Relaxed structures: GeSi7C7Sn

One point defect at a time was put into GeSi7C7Sn: C interstitial; F interstitial. The perfect cell has 32 atoms. Its lattice was held, and the atoms relaxed.

GeSi7C7Sn (Pmm2), relaxed in r2SCAN (VASP):
{"group": "Pmm2", "cell": {"a": 3.136, "b": 6.622, "c": 9.201}, "sites": [["C", "1c", 0.5, 0, 0.0055], ["C", "1c", 0.5, 0, 0.4997], ["C", "1d", 0.5, 0.5, 0.9992], ["C", "2g", 0, 0.2141, 0.7725], ["C", "2g", 0, 0.2337, 0.2334], ["Ge", "1d", 0.5, 0.5, 0.4667], ["Si", "1a", 0, 0, 0.1161], ["Si", "1a", 0, 0, 0.6289], ["Si", "1b", 0, 0.5, 0.1227], ["Si", "2h", 0.5, 0.2084, 0.3497], ["Si", "2h", 0.5, 0.2326, 0.8881], ["Sn", "1b", 0, 0.5, 0.6735]]}

GeSi7C7Sn (Pmm2), relaxed in PBEsol (GPAW):
{"group": "Pmm2", "cell": {"a": 3.138, "b": 6.629, "c": 9.205}, "sites": [["C", "1a", 0, 0, 0.0052], ["C", "1a", 0, 0, 0.5], ["C", "1b", 0, 0.5, 0.9989], ["C", "2h", 0.5, 0.2142, 0.7724], ["C", "2h", 0.5, 0.2346, 0.233], ["Ge", "1b", 0, 0.5, 0.4668], ["Si", "1c", 0.5, 0, 0.1158], ["Si", "1c", 0.5, 0, 0.6288], ["Si", "1d", 0.5, 0.5, 0.1233], ["Si", "2g", 0, 0.2069, 0.3493], ["Si", "2g", 0, 0.2336, 0.8886], ["Sn", "1d", 0.5, 0.5, 0.6746]]}

A neutral C interstitial in GeSi7C7Sn (Pmm2), 32-atom cell, relaxed in r2SCAN (VASP):
33
Lattice="6.2712 0 0 0 -6.6219 0 -3.1356 0 -9.2008" pbc="T T T"
C 3.136 -3.311 -9.109
Si 0 -5.026 -8.291
Si 0 -1.596 -8.291
Si 3.136 -5.057 -8.187
Si 3.136 -1.565 -8.187
C -1.518 -5.149 -7.226
C 1.518 -5.149 -7.226
C -1.518 -1.472 -7.226
C 1.518 -1.472 -7.226
Sn -1.57 -3.311 -6.204
Sn 1.57 -3.311 -6.204
Si -1.508 0 -6.01
Si 1.508 0 -6.01
C 3.136 0 -5.241
C 0 0 -4.642
Ge 0 -3.311 -4.317
Ge 3.136 -3.311 -4.294
C 3.136 0 -3.834
Si 0 -5.233 -3.232
Si 0 -1.389 -3.232
Si 3.136 -5.102 -2.943
Si 3.136 -1.52 -2.943
C 1.5 -5.002 -2.037
C 4.772 -5.002 -2.037
C 1.5 -1.62 -2.037
C 4.772 -1.62 -2.037
Si 1.501 -3.311 -1.053
Si 4.77 -3.311 -1.053
Si 1.533 0 -1.046
Si 4.738 0 -1.046
C 3.136 -3.311 -0.065
C 3.136 0 -0.107
C 0 0 -0.018

A neutral C interstitial in GeSi7C7Sn (Pmm2), 32-atom cell, relaxed in PBEsol (GPAW):
33
Lattice="6.2755 0 0 0 -6.629 0 -3.1378 0 -9.2053" pbc="T T T"
C 3.138 -3.315 -9.102
Si 0 -5.028 -8.304
Si 0 -1.601 -8.304
Si 3.138 -5.06 -8.19
Si 3.138 -1.569 -8.19
C -1.517 -5.156 -7.227
C 1.517 -5.156 -7.227
C -1.517 -1.473 -7.227
C 1.517 -1.473 -7.227
Sn -1.563 -3.315 -6.222
Sn 1.563 -3.315 -6.222
Si -1.495 0 -6.013
Si 1.495 0 -6.013
C 3.138 0 -5.237
C 0 0 -4.648
Ge 0 -3.315 -4.314
Ge 3.138 -3.315 -4.311
C 3.138 0 -3.839
Si 0 -5.254 -3.231
Si 0 -1.375 -3.231
Si 3.138 -5.1 -2.932
Si 3.138 -1.529 -2.932
C 1.494 -5.004 -2.035
C 4.781 -5.004 -2.035
C 1.494 -1.625 -2.035
C 4.781 -1.625 -2.035
Si 1.498 -3.315 -1.056
Si 4.778 -3.315 -1.056
Si 1.531 0 -1.048
Si 4.744 0 -1.048
C 3.138 -3.315 -0.068
C 3.138 0 -0.11
C 0 0 -0.013

A neutral F interstitial in GeSi7C7Sn (Pmm2), 32-atom cell, relaxed in r2SCAN (VASP):
33
Lattice="6.2712 0 0 0 -6.6219 0 -3.1356 0 -9.2008" pbc="T T T"
C 0.012 -3.296 -9.191
C 3.124 -3.296 -9.191
Si -0.008 -5.072 -8.184
Si 3.143 -5.072 -8.184
Si -0.011 -1.51 -8.175
Si 3.146 -1.51 -8.175
C -1.568 -5.129 -7.16
C 1.568 -5.248 -7.118
C -1.568 -1.356 -7.116
C 1.568 -1.396 -7.134
Sn 1.568 -3.32 -6.35
Sn -1.568 -3.215 -6.144
Si -1.568 -6.529 -5.718
Si 1.568 -0.052 -5.746
F -1.568 -5.039 -4.729
C 0.069 -0.091 -4.561
C 3.066 -0.091 -4.561
Ge 0.201 -3.289 -4.296
Ge 2.934 -3.289 -4.296
Si 0.029 -5.238 -3.229
Si 3.106 -5.238 -3.229
Si 0.032 -1.399 -3.195
Si 3.103 -1.399 -3.195
C 4.703 -1.553 -2.164
C 1.568 -5.076 -2.106
C 4.703 -5.05 -2.148
C 1.568 -1.545 -2.082
Si 4.703 -6.606 -1.079
Si 1.568 -3.311 -1.091
Si 4.703 -3.304 -1.126
Si 1.568 -6.61 -1.043
C -0.008 -6.609 -0.058
C 3.144 -6.609 -0.058

A neutral F interstitial in GeSi7C7Sn (Pmm2), 32-atom cell, relaxed in PBEsol (GPAW):
33
Lattice="6.2755 0 0 0 -6.629 0 -3.1378 0 -9.2053" pbc="T T T"
C 0.011 -3.301 -9.189
C 3.127 -3.301 -9.189
Si -0.008 -5.076 -8.192
Si 3.146 -5.076 -8.192
Si -0.012 -1.52 -8.185
Si 3.15 -1.52 -8.185
C -1.569 -5.14 -7.151
C 1.569 -5.262 -7.122
C -1.569 -1.355 -7.115
C 1.569 -1.393 -7.139
Sn 1.569 -3.325 -6.393
Sn -1.569 -3.221 -6.166
Si 1.569 -0.05 -5.751
Si -1.569 -6.543 -5.728
F -1.569 -4.995 -4.701
C 0.06 -0.086 -4.57
C 3.078 -0.086 -4.57
Ge 0.23 -3.294 -4.296
Ge 2.908 -3.294 -4.296
Si 0.028 -5.255 -3.224
Si 3.11 -5.255 -3.224
Si 0.029 -1.387 -3.187
Si 3.109 -1.387 -3.187
C 4.707 -1.565 -2.16
C 1.569 -5.081 -2.101
C 4.707 -5.047 -2.142
C 1.569 -1.555 -2.079
Si 4.707 -6.614 -1.08
Si 1.569 -3.32 -1.101
Si 4.707 -3.31 -1.131
Si 1.569 -6.62 -1.042
C -0.008 -6.618 -0.057
C 3.146 -6.618 -0.057
